Relaxed structures from a DFT study of interstitial Cu in As2Se3 (P21/c)

They can include metastable forms and reference structures, such as a clean host or a free molecule. Learned potentials proposed many of the starting structures, and made any amorphous part.

A periodic cell (48 As, 1 Cu and 72 Se atoms, charge -1), relaxed in r2SCAN+rVV10:
121
Lattice="0.1042 9.9959 12.0943 -0.1042 9.9959 -12.0943 -12.9675 9.9959 -0.0064" pbc="T T T"
Se -12.963 18.902 -10.853
Se -2.531 12.037 -10.639
Se -6.492 15.892 -10.286
As -11.37 18.13 -9.198
As -3.934 13.014 -8.891
Se -4.46 10.89 -7.882
Se -0.203 10.953 -7.935
Se -8.442 16.982 -7.525
Se -12.774 17.055 -7.505
Se -6.646 13.773 -7.251
Se -2.34 13.83 -7.236
As -10.333 21.691 -6.323
As -5.997 11.735 -6.177
As -1.646 11.792 -6.186
As -6.992 18.165 -5.953
As -2.751 8.243 -5.925
As -11.387 18.26 -5.894
Se -2.143 6.183 -4.865
Se -6.315 16.128 -4.877
Se -10.741 16.197 -4.866
Se -2.029 16.194 -4.836
Se -8.94 22.803 -4.668
Se -4.571 12.948 -4.593
Se -8.908 12.962 -4.571
Se -0.126 13.02 -4.568
Se -8.516 19.069 -4.267
Se -4.272 9.094 -4.21
Se -12.935 19.067 -4.185
Se -4.208 19.083 -4.211
Cu -10.809 23.774 -3.491
As -0.561 6.948 -3.202
As -4.879 6.985 -3.207
As -9.118 16.969 -3.243
As -4.777 16.964 -3.207
As -0.443 17.018 -3.183
As -10.415 21.472 -3.004
As -5.967 11.96 -2.852
As -10.311 11.972 -2.838
As -1.513 11.998 -2.839
As -6.113 21.974 -2.829
Se -2.353 4.105 -1.852
Se -10.918 14.101 -1.877
Se -6.556 14.093 -1.892
Se -2.166 14.096 -1.82
Se -6.249 8.017 -1.467
Se -1.939 7.981 -1.467
Se -10.529 17.931 -1.496
Se -6.218 17.968 -1.494
Se -1.868 18.024 -1.465
Se -10.891 24.602 -1.348
Se -0.142 1.223 -1.186
Se -8.732 11.215 -1.167
Se -4.365 11.2 -1.207
Se -8.873 21.182 -1.233
Se -4.514 21.203 -1.175
Se -12.833 21.26 -1.235
As -12.447 13.279 -0.165
As -8.054 13.278 -0.154
As -8.323 23.3 -0.167
As -3.862 3.259 -0.122
As -3.717 13.241 -0.138
As -12.395 23.309 -0.025
As -4.863 6.749 0.111
As -0.526 6.751 0.109
As -9.143 16.714 0.104
As -4.817 16.759 0.115
As -9.22 26.823 0.132
As -0.448 16.834 0.16
Se -4.207 8.79 1.184
Se -8.519 8.862 1.223
Se -12.829 18.795 1.153
Se -8.509 18.777 1.152
Se -4.213 18.813 1.184
Se -11.046 12.072 1.436
Se -6.643 12.05 1.422
Se -6.825 22.022 1.426
Se -2.374 11.973 1.471
Se -10.997 22.012 1.545
Se -2.026 5.899 1.836
Se -10.667 15.883 1.821
Se -6.319 15.899 1.842
Se -1.99 15.942 1.849
Se -10.708 26.01 1.885
As -6.941 8.005 2.843
As -2.61 8.014 2.834
As -11.257 18 2.822
As -6.952 18.011 2.833
As -2.635 18.035 2.851
As -8.066 13.035 3.145
As -3.793 12.989 3.192
As -12.454 13.083 3.159
As -12.434 22.997 3.243
As -8.163 22.993 3.193
Se -8.671 10.896 4.073
Se -4.389 10.882 4.202
Se -0.07 10.884 4.248
Se -8.729 20.874 4.218
Se -3.979 6.987 4.575
Se -12.659 16.988 4.553
Se -8.36 16.982 4.554
Se -4.042 17.009 4.569
Se -10.834 13.81 4.795
Se -6.501 13.801 4.828
Se -2.233 13.786 4.866
Se -10.887 23.785 4.919
As -5.924 11.748 5.911
As -1.601 11.743 5.942
As -10.226 21.718 5.947
As -11.252 18.22 6.13
As -2.585 8.228 6.169
As -6.992 18.239 6.155
Se -6.372 16.197 7.242
Se -10.602 16.1 7.312
Se -4.573 12.982 7.539
Se -0.216 12.985 7.54
Se -12.739 19.11 7.834
Se -8.524 19.095 7.85
As -9.071 17.004 8.949
As -1.635 11.985 9.256
Se -6.627 14.101 10.232
Se -10.446 18.153 10.631

A periodic cell (48 As and 72 Se atoms), relaxed in r2SCAN+rVV10:
120
Lattice="0.1042 9.9959 12.0943 -0.1042 9.9959 -12.0943 -12.9675 9.9959 -0.0064" pbc="T T T"
Se -2.521 12.023 -10.628
Se -6.462 15.893 -10.246
As -11.371 18.022 -9.251
As -3.926 13.02 -8.894
Se -4.514 10.897 -7.908
Se -0.187 10.907 -7.912
Se -12.778 17.019 -7.521
Se -8.451 17.007 -7.519
Se -6.67 13.788 -7.229
Se -2.345 13.797 -7.23
As -6.019 11.736 -6.178
As -1.691 11.745 -6.18
As -10.338 21.741 -6.189
As -2.742 8.253 -5.923
As -11.381 18.248 -5.925
As -7.047 18.237 -5.927
Se -2.099 6.203 -4.868
Se -10.739 16.195 -4.873
Se -6.394 16.188 -4.874
Se -2.074 16.193 -4.867
Se -8.944 12.976 -4.581
Se -4.615 12.968 -4.586
Se -0.294 12.98 -4.584
Se -8.947 22.973 -4.587
Se -4.255 9.094 -4.198
Se -12.89 19.09 -4.199
Se -8.55 19.079 -4.199
Se -4.227 19.086 -4.201
As -4.845 6.976 -3.205
As -0.52 6.976 -3.202
As -9.152 16.961 -3.212
As -4.816 16.967 -3.208
As -0.498 16.982 -3.202
As -1.699 11.973 -2.852
As -10.358 21.969 -2.858
As -10.346 11.973 -2.847
As -6.012 11.965 -2.848
As -6.042 21.967 -2.848
Se -2.319 4.1 -1.856
Se -10.942 14.094 -1.863
Se -6.603 14.086 -1.862
Se -2.285 14.093 -1.856
Se -10.944 24.087 -1.859
Se -6.248 7.983 -1.473
Se -1.924 7.983 -1.473
Se -10.556 17.967 -1.482
Se -6.227 17.968 -1.478
Se -1.909 17.985 -1.472
Se -0.135 1.211 -1.177
Se -8.765 11.2 -1.183
Se -4.428 11.194 -1.184
Se -0.121 11.195 -1.184
Se -8.786 21.187 -1.186
Se -4.464 21.192 -1.181
As -3.822 3.254 -0.127
As -3.79 13.246 -0.127
As -12.451 13.259 -0.135
As -8.111 13.251 -0.134
As -12.452 23.241 -0.13
As -8.147 23.237 -0.126
As -4.852 6.746 0.121
As -0.525 6.747 0.119
As -9.159 16.737 0.115
As -4.831 16.741 0.123
As -0.51 16.759 0.13
As -9.172 26.744 0.126
Se -8.524 8.799 1.183
Se -4.208 8.795 1.18
Se -12.844 18.792 1.169
Se -8.516 18.788 1.171
Se -4.198 18.795 1.179
Se -12.841 28.802 1.178
Se -11.054 12.027 1.46
Se -6.719 12.014 1.463
Se -2.398 12.009 1.471
Se -11.059 22.007 1.47
Se -6.745 22.006 1.47
Se -2.029 5.9 1.845
Se -10.669 15.894 1.841
Se -6.34 15.894 1.848
Se -2.016 15.906 1.855
Se -10.678 25.897 1.853
As -6.942 8.015 2.844
As -2.622 8.018 2.838
As -11.263 18.013 2.831
As -6.94 18.011 2.839
As -2.618 18.022 2.847
As -12.454 13.03 3.194
As -8.126 13.02 3.193
As -3.81 13.015 3.199
As -12.465 23.013 3.2
As -8.15 23.009 3.203
Se -8.725 10.902 4.182
Se -4.402 10.897 4.192
Se -0.088 10.899 4.201
Se -8.745 20.89 4.191
Se -4.019 7.009 4.572
Se -12.667 17.005 4.562
Se -8.349 17.002 4.566
Se -4.027 17.011 4.572
Se -10.87 13.802 4.856
Se -6.549 13.795 4.861
Se -2.236 13.8 4.866
Se -10.888 23.791 4.866
As -5.915 11.742 5.916
As -1.597 11.749 5.925
As -10.245 21.74 5.922
As -2.617 8.244 6.165
As -11.27 18.241 6.156
As -6.958 18.241 6.162
Se -10.635 16.192 7.223
Se -6.321 16.192 7.226
Se -4.527 12.978 7.519
Se -0.203 12.985 7.522
Se -12.775 19.096 7.882
Se -8.466 19.092 7.887
As -9.058 16.978 8.888
As -1.61 11.978 9.251
Se -6.538 14.089 10.239
Se -10.459 17.986 10.622

A periodic cell (24 As, 1 Cu and 36 Se atoms, charge -1), relaxed in r2SCAN+rVV10:
61
Lattice="0 9.9959 0 0.1042 0 12.0943 12.9675 0 0.0064" pbc="T T T"
As 12.262 6.496 0.025
As 8.202 6.717 0.121
As 3.771 6.76 0.105
Se 12.861 8.609 1.157
Se 4.402 8.804 1.163
Se 8.821 8.793 1.196
Se 10.606 5.495 1.363
Se 10.644 1.936 1.52
Se 1.926 1.98 1.47
Se 6.291 2.01 1.471
Se 2.254 5.885 1.812
Se 6.609 5.915 1.815
As 1.546 7.992 2.767
As 6.028 8.044 2.796
As 10.353 8.061 2.866
As 0.553 3.082 3.153
As 4.895 3.06 3.177
As 9.22 3.053 3.187
Cu 10.889 0.241 3.43
Se 8.608 0.936 4.234
Se 4.305 0.962 4.218
Se 12.937 0.973 4.309
Se 4.612 7.051 4.524
Se 0.231 6.979 4.552
Se 8.833 7.114 4.578
Se 2.103 3.838 4.837
Se 6.452 3.892 4.837
Se 10.773 3.898 4.83
As 2.787 1.808 5.926
As 7.068 1.882 5.973
As 11.367 1.891 6.007
As 1.674 8.201 6.121
As 6.019 8.238 6.151
As 10.253 8.251 6.156
Se 2.36 6.181 7.201
Se 6.606 6.197 7.246
Se 10.916 6.189 7.21
Se 4.158 3.02 7.544
Se 8.5 3.046 7.557
Se 12.818 3.018 7.58
Se 0.164 9.076 7.827
Se 4.457 9.12 7.839
Se 8.752 9.115 7.884
As 12.509 6.963 8.838
As 3.906 7.014 8.879
As 8.164 7.02 8.927
As 11.405 1.849 9.239
As 7.158 1.938 9.283
As 2.768 1.958 9.252
Se 10.901 4.011 10.217
Se 2.147 4.058 10.261
Se 6.534 4.069 10.261
Se 11.095 7.93 10.55
Se 2.456 7.968 10.599
Se 6.781 8.005 10.637
Se 8.729 1.149 10.9
Se 12.979 1.09 10.905
Se 4.342 1.175 10.908
As 0.607 3.173 11.94
As 5.004 3.23 11.949
As 9.408 3.282 11.958

A periodic cell (24 As, 1 Cu and 36 Se atoms, charge +3), relaxed in HSE06:
61
Lattice="0 9.9959 0 0.1042 0 12.0943 12.9675 0 0.0064" pbc="T T T"
Cu 2.175 9.985 0.022
As 12.572 6.881 0.135
As 3.907 6.709 0.238
As 8.118 6.74 0.218
Se 4.539 8.786 1.216
Se 8.702 8.807 1.232
Se 1.909 2.026 1.323
Se 0.353 8.915 1.29
Se 6.169 1.99 1.497
Se 10.547 2.061 1.451
Se 2.367 5.895 1.913
Se 6.564 5.928 1.899
Se 11.098 6.106 1.875
As 6.073 8.024 2.941
As 10.297 8.14 2.891
As 1.919 7.971 2.98
As 4.795 3 3.232
As 9.243 3.082 3.201
As 0.328 2.9 3.3
Se 4.198 0.903 4.227
Se 8.66 1.006 4.228
Se 12.86 0.763 4.257
Se 4.616 7.04 4.616
Se 9.001 7.038 4.605
Se 0.398 7.083 4.626
Se 11.039 3.779 4.721
Se 1.942 3.746 4.851
Se 6.354 3.786 4.885
As 2.645 1.708 5.891
As 11.394 1.74 5.944
As 7.065 1.757 5.894
As 1.783 8.277 6.249
As 6.006 8.256 6.206
As 10.332 8.237 6.252
Se 2.487 6.242 7.292
Se 11.037 6.204 7.257
Se 6.372 6.212 7.414
Se 4.03 2.902 7.512
Se 8.393 2.961 7.54
Se 12.784 2.953 7.533
Se 8.74 8.994 7.919
Se 0.231 9.084 7.913
Se 4.534 9.224 7.892
As 4.101 7.086 8.842
As 8.158 6.914 8.94
As 12.598 6.986 8.911
As 2.51 2.01 9.158
As 11.32 1.972 9.205
As 7.1 1.854 9.254
Se 2.064 4.087 10.225
Se 10.832 4.069 10.248
Se 6.298 3.892 10.264
Se 11.228 7.998 10.65
Se 6.849 7.931 10.69
Se 4.085 1.07 10.841
Se 2.525 7.947 10.809
Se 8.697 1.183 10.909
Se 12.851 1.199 10.922
As 0.526 3.269 11.902
As 9.275 3.252 11.924
As 4.829 3.102 12.004

A periodic cell (24 As, 1 Cu and 36 Se atoms, charge +2, net moment 1 μB), relaxed in HSE06:
61
Lattice="0 9.9959 0 0.1042 0 12.0943 12.9675 0 0.0064" pbc="T T T"
Cu 2.167 9.992 0.027
As 12.546 6.859 0.148
As 3.87 6.694 0.225
As 8.129 6.745 0.201
Se 4.516 8.77 1.194
Se 8.736 8.808 1.212
Se 0.311 8.893 1.283
Se 1.916 2.09 1.396
Se 6.176 1.997 1.495
Se 10.537 2.07 1.477
Se 2.336 5.896 1.913
Se 6.583 5.934 1.892
Se 11.076 6.073 1.886
As 6.062 8.03 2.924
As 10.313 8.127 2.886
As 1.866 7.985 2.97
As 4.81 3.021 3.228
As 9.19 3.079 3.214
As 0.389 2.95 3.253
Se 12.871 0.831 4.233
Se 4.2 0.922 4.212
Se 8.609 0.984 4.217
Se 4.643 7.036 4.619
Se 0.378 7.067 4.625
Se 8.99 7.053 4.596
Se 10.86 3.797 4.819
Se 1.973 3.763 4.857
Se 6.362 3.789 4.893
As 2.664 1.724 5.893
As 7.051 1.75 5.904
As 11.371 1.744 5.919
As 6.026 8.246 6.226
As 10.347 8.239 6.239
As 1.766 8.262 6.245
Se 2.457 6.225 7.283
Se 6.54 6.193 7.324
Se 11.035 6.2 7.25
Se 4.051 2.919 7.514
Se 8.407 2.937 7.547
Se 12.755 2.953 7.526
Se 8.789 9.007 7.926
Se 0.23 9.066 7.925
Se 4.525 9.159 7.912
As 8.209 6.912 8.929
As 4.041 7.039 8.886
As 12.587 6.967 8.916
As 2.563 2.002 9.17
As 11.334 1.96 9.22
As 7.085 1.861 9.257
Se 2.094 4.093 10.224
Se 6.321 3.916 10.256
Se 10.814 4.056 10.252
Se 11.223 7.992 10.65
Se 2.513 7.895 10.741
Se 6.862 7.921 10.665
Se 4.121 1.097 10.856
Se 8.662 1.183 10.931
Se 12.879 1.218 10.948
As 9.268 3.247 11.943
As 0.56 3.293 11.912
As 4.854 3.132 11.997

A periodic cell (24 As, 1 Cu and 36 Se atoms, charge +1), relaxed in HSE06:
61
Lattice="0 9.9959 0 0.1042 0 12.0943 12.9675 0 0.0064" pbc="T T T"
As 8.122 6.732 0.139
As 12.364 6.691 0.129
As 3.785 6.828 0.136
Se 12.926 8.771 1.131
Se 4.614 8.87 1.12
Se 8.763 8.78 1.165
Se 10.546 2.007 1.485
Se 1.969 2.084 1.533
Se 6.233 2.096 1.474
Se 6.582 5.941 1.849
Se 10.862 5.897 1.857
Se 2.305 6.062 1.869
Cu 2.995 0.009 2.484
As 1.518 8.111 2.791
As 6.096 8.037 2.884
As 10.293 8.005 2.854
As 0.467 3.024 3.207
As 9.175 3.032 3.201
As 4.872 3.103 3.206
Se 8.587 0.939 4.213
Se 12.896 0.923 4.22
Se 4.285 1.002 4.269
Se 8.913 7.02 4.587
Se 0.305 7.118 4.606
Se 4.635 7.1 4.567
Se 2.016 3.847 4.858
Se 6.429 3.816 4.881
Se 10.747 3.793 4.859
As 11.36 1.749 5.912
As 2.655 1.831 5.927
As 7.11 1.783 5.931
As 10.315 8.223 6.184
As 1.715 8.285 6.226
As 6.024 8.258 6.21
Se 2.372 6.221 7.214
Se 6.635 6.199 7.225
Se 11.022 6.177 7.181
Se 12.764 2.924 7.523
Se 4.074 2.981 7.516
Se 8.492 2.973 7.539
Se 8.829 9.026 7.91
Se 0.163 9.055 7.912
Se 4.502 9.087 7.904
As 8.228 6.914 8.878
As 12.553 6.928 8.872
As 3.918 6.985 8.895
As 2.73 1.94 9.248
As 11.396 1.904 9.249
As 7.085 1.973 9.247
Se 6.509 4.075 10.246
Se 2.092 4.021 10.252
Se 10.884 4.008 10.281
Se 6.868 7.932 10.604
Se 11.119 7.881 10.585
Se 2.506 7.982 10.609
Se 12.977 1.097 10.888
Se 4.326 1.229 10.901
Se 8.629 1.192 10.918
As 0.584 3.147 11.918
As 4.963 3.278 11.93
As 9.306 3.222 11.956

A periodic cell (24 As, 1 Cu and 36 Se atoms, charge -1), relaxed in HSE06:
61
Lattice="0 9.9959 0 0.1042 0 12.0943 12.9675 0 0.0064" pbc="T T T"
As 8.025 6.8 0.131
As 3.693 6.854 0.095
As 12.418 6.877 0.079
Se 8.713 8.816 1.21
Se 0.029 8.886 1.196
Se 4.321 8.869 1.198
Se 2.118 2.242 1.387
Se 10.638 2.013 1.47
Se 6.247 2.096 1.472
Se 2.164 5.949 1.808
Se 6.486 5.975 1.807
Se 10.855 5.994 1.768
As 1.564 8.048 2.845
As 5.898 8.068 2.828
Cu 12.789 5.147 2.857
As 10.276 8.075 2.883
As 0.587 2.945 3.145
As 4.859 3.061 3.216
As 9.345 2.988 3.267
Se 4.271 0.942 4.177
Se 8.64 0.906 4.231
Se 0.149 7.001 4.528
Se 4.544 7.038 4.551
Se 8.926 7.018 4.59
Se 0.293 0.502 4.762
Se 2.056 3.757 4.819
Se 10.996 3.591 4.888
Se 6.472 3.785 4.854
As 2.744 1.724 5.91
As 7.104 1.756 5.914
As 11.588 1.523 6.045
As 1.556 8.235 6.164
As 10.346 8.184 6.202
As 5.894 8.252 6.172
Se 10.94 6.123 7.25
Se 6.565 6.221 7.226
Se 2.161 6.114 7.262
Se 4.264 3.015 7.449
Se 8.514 2.933 7.513
Se 12.857 2.934 7.593
Se 4.295 9.049 7.793
Se 8.802 9.04 7.872
Se 13.011 8.98 7.871
As 3.729 6.935 8.848
As 12.518 6.869 8.906
As 8.149 6.962 8.874
As 7.103 2.003 9.246
As 2.881 2.056 9.159
As 11.485 2.002 9.334
Se 2.306 4.166 10.139
Se 6.585 4.104 10.266
Se 10.81 4.094 10.301
Se 2.398 8.003 10.588
Se 6.784 7.991 10.598
Se 11.116 7.99 10.567
Se 4.405 1.249 10.853
Se 8.655 1.196 10.915
Se 0.122 1.331 10.976
As 4.995 3.281 11.924
As 0.826 3.401 11.933
As 9.314 3.211 11.992

A periodic cell (24 As, 1 Cu and 36 Se atoms, charge +3), relaxed in DD-RSH-CAM:
61
Lattice="0 9.9959 0 0.1042 0 12.0943 12.9675 0 0.0064" pbc="T T T"
Cu 2.174 9.985 0.022
As 12.562 6.867 0.144
As 3.915 6.697 0.238
As 8.121 6.741 0.218
Se 4.548 8.775 1.214
Se 8.7 8.807 1.236
Se 1.894 2.056 1.332
Se 0.325 8.893 1.3
Se 10.547 2.063 1.448
Se 6.168 1.993 1.494
Se 2.367 5.893 1.913
Se 6.576 5.927 1.906
Se 11.077 6.09 1.876
As 6.074 8.022 2.943
As 10.296 8.132 2.891
As 1.903 7.968 2.974
As 4.794 3.002 3.23
As 9.243 3.082 3.199
As 0.336 2.904 3.301
Se 4.196 0.905 4.225
Se 8.661 1.007 4.228
Se 12.861 0.767 4.254
Se 4.616 7.041 4.618
Se 8.999 7.037 4.609
Se 0.392 7.08 4.63
Se 11.036 3.783 4.719
Se 1.946 3.751 4.853
Se 6.354 3.786 4.884
As 2.648 1.712 5.891
As 11.393 1.745 5.94
As 7.065 1.757 5.893
As 1.779 8.273 6.249
As 6.007 8.251 6.21
As 10.331 8.237 6.255
Se 2.483 6.237 7.289
Se 11.038 6.203 7.258
Se 6.375 6.207 7.417
Se 4.037 2.905 7.509
Se 8.394 2.962 7.537
Se 12.784 2.953 7.532
Se 8.739 8.994 7.92
Se 0.233 9.082 7.916
Se 4.533 9.219 7.894
As 4.094 7.082 8.841
As 8.159 6.913 8.941
As 12.598 6.984 8.913
As 2.526 2.014 9.164
As 11.319 1.974 9.203
As 7.1 1.863 9.255
Se 2.064 4.089 10.225
Se 10.822 4.07 10.241
Se 6.318 3.909 10.262
Se 6.85 7.929 10.691
Se 11.229 7.995 10.653
Se 4.111 1.091 10.831
Se 2.539 7.917 10.8
Se 8.699 1.182 10.906
Se 12.843 1.21 10.925
As 0.518 3.282 11.901
As 9.273 3.252 11.922
As 4.841 3.115 11.994

A periodic cell (24 As, 1 Cu and 36 Se atoms, charge +2, net moment 1 μB), relaxed in DD-RSH-CAM:
61
Lattice="0 9.9959 0 0.1042 0 12.0943 12.9675 0 0.0064" pbc="T T T"
Cu 2.166 9.993 0.028
As 3.859 6.676 0.218
As 8.128 6.751 0.2
As 12.531 6.847 0.157
Se 4.522 8.754 1.176
Se 8.735 8.812 1.213
Se 0.293 8.87 1.308
Se 1.928 2.126 1.42
Se 6.175 1.999 1.492
Se 10.533 2.068 1.481
Se 2.336 5.883 1.92
Se 6.576 5.942 1.89
Se 11.06 6.066 1.894
As 6.059 8.031 2.929
As 10.305 8.125 2.891
As 1.862 7.968 2.984
As 4.814 3.025 3.228
As 9.187 3.083 3.213
As 0.376 2.969 3.259
Se 12.87 0.845 4.235
Se 4.204 0.926 4.21
Se 8.608 0.987 4.216
Se 4.648 7.031 4.622
Se 0.378 7.057 4.637
Se 8.982 7.05 4.595
Se 10.839 3.8 4.833
Se 1.972 3.767 4.859
Se 6.365 3.791 4.894
As 2.663 1.728 5.887
As 11.365 1.744 5.918
As 7.055 1.753 5.906
As 6.032 8.246 6.226
As 10.343 8.236 6.236
As 1.767 8.258 6.251
Se 11.032 6.199 7.25
Se 2.458 6.221 7.282
Se 6.561 6.191 7.31
Se 4.052 2.929 7.502
Se 8.416 2.94 7.547
Se 12.75 2.958 7.523
Se 8.791 9.004 7.926
Se 0.226 9.063 7.927
Se 4.527 9.145 7.909
As 8.213 6.908 8.93
As 4.054 7.022 8.881
As 12.583 6.964 8.916
As 2.567 2.017 9.155
As 11.337 1.958 9.214
As 7.094 1.863 9.252
Se 6.337 3.921 10.248
Se 2.094 4.105 10.216
Se 10.821 4.048 10.254
Se 2.503 7.864 10.717
Se 6.866 7.923 10.662
Se 11.224 7.991 10.653
Se 4.138 1.118 10.832
Se 8.663 1.179 10.93
Se 12.873 1.234 10.967
As 9.268 3.241 11.944
As 0.571 3.311 11.917
As 4.868 3.142 11.986

A periodic cell (24 As, 1 Cu and 36 Se atoms, charge +1), relaxed in DD-RSH-CAM:
61
Lattice="0 9.9959 0 0.1042 0 12.0943 12.9675 0 0.0064" pbc="T T T"
As 8.126 6.729 0.137
As 12.36 6.691 0.127
As 3.786 6.802 0.132
Se 4.624 8.842 1.108
Se 12.931 8.762 1.144
Se 8.76 8.778 1.166
Se 10.55 2.005 1.481
Se 1.951 2.131 1.515
Se 6.225 2.088 1.481
Se 6.598 5.93 1.852
Se 10.864 5.897 1.86
Se 2.302 6.024 1.864
Cu 2.987 0.022 2.487
As 1.515 8.066 2.799
As 6.104 8.029 2.878
As 10.291 8.007 2.855
As 9.176 3.032 3.196
As 0.462 3.051 3.212
As 4.886 3.113 3.22
Se 8.582 0.943 4.213
Se 12.898 0.936 4.206
Se 4.314 1.014 4.292
Se 8.915 7.013 4.586
Se 0.29 7.083 4.606
Se 4.634 7.102 4.56
Se 6.451 3.833 4.882
Se 10.74 3.792 4.862
Se 2.022 3.857 4.86
As 11.364 1.748 5.91
As 2.668 1.84 5.93
As 7.109 1.793 5.934
As 10.317 8.224 6.178
As 1.707 8.278 6.215
As 6.028 8.259 6.202
Se 2.369 6.223 7.216
Se 6.631 6.2 7.226
Se 11.015 6.179 7.186
Se 12.76 2.928 7.524
Se 4.076 2.991 7.528
Se 8.495 2.979 7.542
Se 0.164 9.045 7.909
Se 8.833 9.02 7.909
Se 4.502 9.082 7.897
As 8.224 6.914 8.88
As 12.548 6.924 8.877
As 3.918 6.984 8.897
As 11.394 1.901 9.247
As 7.091 1.972 9.249
As 2.727 1.948 9.254
Se 2.093 4.038 10.244
Se 6.506 4.074 10.244
Se 10.863 4.006 10.267
Se 6.866 7.932 10.608
Se 11.118 7.889 10.586
Se 2.513 7.982 10.617
Se 12.973 1.111 10.895
Se 4.325 1.231 10.904
Se 8.63 1.185 10.92
As 0.571 3.175 11.906
As 4.965 3.279 11.932
As 9.3 3.219 11.955

A periodic cell (24 As, 1 Cu and 36 Se atoms, charge -1), relaxed in DD-RSH-CAM:
61
Lattice="0 9.9959 0 0.1042 0 12.0943 12.9675 0 0.0064" pbc="T T T"
As 8.021 6.812 0.124
As 3.694 6.861 0.095
As 12.406 6.872 0.075
Se 8.694 8.828 1.211
Se 0.025 8.876 1.206
Se 4.331 8.876 1.194
Se 2.134 2.2 1.38
Se 10.636 2.009 1.472
Se 6.246 2.092 1.474
Se 10.812 6.004 1.747
Se 2.181 5.955 1.815
Se 6.49 5.987 1.809
As 5.896 8.071 2.836
Cu 12.769 5.126 2.857
As 1.57 8.053 2.853
As 10.255 8.078 2.881
As 0.615 2.904 3.134
As 4.859 3.06 3.217
As 9.347 2.987 3.269
Se 4.274 0.937 4.173
Se 8.636 0.907 4.228
Se 0.163 7.007 4.544
Se 4.543 7.034 4.557
Se 8.924 7.009 4.594
Se 0.3 0.512 4.765
Se 2.06 3.749 4.807
Se 11.002 3.594 4.883
Se 6.473 3.789 4.852
As 2.755 1.718 5.912
As 7.101 1.756 5.91
As 11.587 1.526 6.05
As 10.346 8.18 6.208
As 1.56 8.25 6.174
As 5.895 8.254 6.175
Se 6.566 6.22 7.225
Se 2.154 6.115 7.271
Se 10.937 6.113 7.251
Se 4.264 3.017 7.443
Se 8.512 2.938 7.506
Se 12.856 2.941 7.593
Se 4.299 9.05 7.8
Se 8.803 9.04 7.875
Se 13.007 8.992 7.875
As 3.732 6.927 8.85
As 12.516 6.871 8.906
As 8.148 6.962 8.872
As 7.105 2 9.241
As 2.88 2.06 9.153
As 11.488 2.006 9.337
Se 2.303 4.167 10.138
Se 6.585 4.103 10.26
Se 10.81 4.095 10.308
Se 2.402 8.013 10.583
Se 6.778 8.001 10.588
Se 11.117 8.001 10.569
Se 4.404 1.253 10.846
Se 8.655 1.196 10.912
Se 0.125 1.331 10.975
As 4.997 3.282 11.924
As 0.841 3.394 11.945
As 9.311 3.209 11.993
